Relaxed structures: Ta2W2S5Se3

One point defect at a time was put into Ta2W2S5Se3: Se vacancy (site 3 of 3); Ta-on-W antisite (site 1 of 2). The perfect cell has 36 atoms. Its lattice was held, and the atoms relaxed.

Ta2W2S5Se3 (P3m1), relaxed in r2SCAN+D3(BJ) (VASP):
{"group": "P3m1", "cell": {"a": 3.294, "c": 25.082}, "sites": [["S", "1b", "1/3", "2/3", 0.1871], ["S", "1b", "1/3", "2/3", 0.5611], ["S", "1b", "1/3", "2/3", 0.6855], ["S", "1c", "2/3", "1/3", 0.4424], ["S", "1c", "2/3", "1/3", 0.9357], ["Se", "1b", "1/3", "2/3", 0.0602], ["Se", "1c", "2/3", "1/3", 0.312], ["Se", "1c", "2/3", "1/3", 0.8088], ["Ta", "1b", "1/3", "2/3", 0.3813], ["Ta", "1c", "2/3", "1/3", 0.6231], ["W", "1b", "1/3", "2/3", 0.8758], ["W", "1c", "2/3", "1/3", 0.1271]]}

Ta2W2S5Se3 (P3m1), relaxed in rev-vdW-DF2 (Quantum ESPRESSO):
{"group": "P3m1", "cell": {"a": 3.294, "c": 25.072}, "sites": [["S", "1b", "1/3", "2/3", 0.1877], ["S", "1b", "1/3", "2/3", 0.5607], ["S", "1b", "1/3", "2/3", 0.6863], ["S", "1c", "2/3", "1/3", 0.4432], ["S", "1c", "2/3", "1/3", 0.9362], ["Se", "1b", "1/3", "2/3", 0.0593], ["Se", "1c", "2/3", "1/3", 0.3114], ["Se", "1c", "2/3", "1/3", 0.8078], ["Ta", "1b", "1/3", "2/3", 0.3815], ["Ta", "1c", "2/3", "1/3", 0.6233], ["W", "1b", "1/3", "2/3", 0.8756], ["W", "1c", "2/3", "1/3", 0.127]]}

A neutral Se vacancy (site 3 of 3) in Ta2W2S5Se3 (P3m1), 36-atom cell, relaxed in r2SCAN+D3(BJ) (VASP):
{"group": "P31m", "cell": {"a": 5.706, "c": 25.082}, "sites": [["S", "1a", 0, 0, 0.0638], ["S", "1a", 0, 0, 0.578], ["S", "2b", "1/3", "2/3", 0.0638], ["S", "2b", "1/3", "2/3", 0.5533], ["S", "3c", 0, 0.6667, 0.3135], ["S", "3c", 0, 0.667, 0.8131], ["S", "3c", 0, 0.6672, 0.4378], ["Se", "1a", 0, 0, 0.1907], ["Se", "2b", "1/3", "2/3", 0.1907], ["Se", "2b", "1/3", "2/3", 0.6899], ["Se", "3c", 0, 0.6666, 0.94], ["Ta", "1a", 0, 0, 0.3757], ["Ta", "2b", "1/3", "2/3", 0.3757], ["Ta", "3c", 0, 0.6276, 0.6174], ["W", "1a", 0, 0, 0.8732], ["W", "2b", "1/3", "2/3", 0.8731], ["W", "3c", 0, 0.6667, 0.1237]]}

A neutral Se vacancy (site 3 of 3) in Ta2W2S5Se3 (P3m1), 36-atom cell, relaxed in rev-vdW-DF2 (Quantum ESPRESSO):
{"group": "P31m", "cell": {"a": 5.706, "c": 25.072}, "sites": [["S", "1a", 0, 0, 0.4236], ["S", "1a", 0, 0, 0.9367], ["S", "2b", "1/3", "2/3", 0.4478], ["S", "2b", "1/3", "2/3", 0.9367], ["S", "3c", 0, 0.6668, 0.6872], ["S", "3c", 0, 0.667, 0.1873], ["S", "3c", 0, 0.6671, 0.5616], ["Se", "1a", 0, 0, 0.8083], ["Se", "2b", "1/3", "2/3", 0.3098], ["Se", "2b", "1/3", "2/3", 0.8083], ["Se", "3c", 0, 0.6666, 0.059], ["Ta", "1a", 0, 0, 0.6243], ["Ta", "2b", "1/3", "2/3", 0.6244], ["Ta", "3c", 0, 0.6281, 0.383], ["W", "1a", 0, 0, 0.1266], ["W", "2b", "1/3", "2/3", 0.1267], ["W", "3c", 0, 0.6667, 0.8761]]}

A neutral Ta-on-W antisite (site 1 of 2) in Ta2W2S5Se3 (P3m1), 36-atom cell, relaxed in r2SCAN+D3(BJ) (VASP):
{"group": "P31m", "cell": {"a": 5.706, "c": 25.082}, "sites": [["S", "1a", 0, 0, 0.3148], ["S", "1a", 0, 0, 0.4391], ["S", "1a", 0, 0, 0.8134], ["S", "2b", "1/3", "2/3", 0.3148], ["S", "2b", "1/3", "2/3", 0.4392], ["S", "2b", "1/3", "2/3", 0.8134], ["S", "3c", 0, 0.3333, 0.558], ["S", "3c", 0, 0.3398, 0.0629], ["Se", "1a", 0, 0, 0.9403], ["Se", "2b", "1/3", "2/3", 0.9403], ["Se", "3c", 0, 0.3333, 0.6884], ["Se", "3c", 0, 0.3381, 0.1905], ["Ta", "1a", 0, 0, 0.1226], ["Ta", "1a", 0, 0, 0.6191], ["Ta", "2b", "1/3", "2/3", 0.6191], ["Ta", "3c", 0, 0.3333, 0.3771], ["W", "2b", "1/3", "2/3", 0.123], ["W", "3c", 0, 0.3333, 0.8734]]}

A neutral Ta-on-W antisite (site 1 of 2) in Ta2W2S5Se3 (P3m1), 36-atom cell, relaxed in rev-vdW-DF2 (Quantum ESPRESSO):
{"group": "P31m", "cell": {"a": 5.706, "c": 25.072}, "sites": [["S", "1a", 0, 0, 0.1872], ["S", "1a", 0, 0, 0.5602], ["S", "1a", 0, 0, 0.686], ["S", "2b", "1/3", "2/3", 0.1872], ["S", "2b", "1/3", "2/3", 0.5602], ["S", "2b", "1/3", "2/3", 0.6859], ["S", "3c", 0, 0.3333, 0.4428], ["S", "3c", 0, 0.3395, 0.9378], ["Se", "1a", 0, 0, 0.0588], ["Se", "2b", "1/3", "2/3", 0.0588], ["Se", "3c", 0, 0.3333, 0.3109], ["Se", "3c", 0, 0.3378, 0.8087], ["Ta", "1a", 0, 0, 0.381], ["Ta", "1a", 0, 0, 0.8774], ["Ta", "2b", "1/3", "2/3", 0.381], ["Ta", "3c", 0, 0.3333, 0.623], ["W", "2b", "1/3", "2/3", 0.8769], ["W", "3c", 0, 0.3333, 0.1266]]}
